Relaxed structures: HfZrTi2Se8

In HfZrTi2Se8, every Ti atom was replaced by Si or Ge. Each began in the structure of HfZrTi2Se8, and the atoms and the lattice relaxed within its symmetry.

HfZrSi2Se8 (C222), unstable to distortion according to a learned potential, relaxed in PBEsol (VASP):
{"group": "C222", "cell": {"a": 7.055, "b": 12.544, "c": 7.055}, "sites": [["Hf", "2a", 0, 0, 0], ["Se", "4g", 0, 0.2096, 0], ["Se", "4h", 0, 0.2892, 0.5], ["Se", "8l", 0.2496, 0.0604, 0.7519], ["Si", "4k", 0.25, 0.25, 0.7514], ["Zr", "2c", 0, 0.5, 0.5]]}

HfZrGe2Se8 (C222), held on the lattice of HfZrTi2Se8, relaxed in r2SCAN (VASP):
{"group": "C222", "cell": {"a": 7.372, "b": 11.033, "c": 7.374}, "sites": [["Ge", "4k", 0.25, 0.25, 0.7508], ["Hf", "2a", 0, 0, 0], ["Se", "4g", 0, 0.2348, 0], ["Se", "4h", 0, 0.263, 0.5], ["Se", "8l", 0.2489, 0.0205, 0.7517], ["Zr", "2c", 0, 0.5, 0.5]]}

HfZrGe2Se8 (C222), held on the lattice of HfZrTi2Se8, relaxed in PBEsol (VASP):
{"group": "C222", "cell": {"a": 7.311, "b": 10.491, "c": 7.312}, "sites": [["Ge", "4k", 0.25, 0.25, 0.75], ["Hf", "2a", 0, 0, 0], ["Se", "4g", 0, 0.2482, 0], ["Se", "4h", 0, 0.2494, 0.5], ["Se", "8l", 0.2492, 0.0018, 0.7513], ["Zr", "2c", 0, 0.5, 0.5]]}
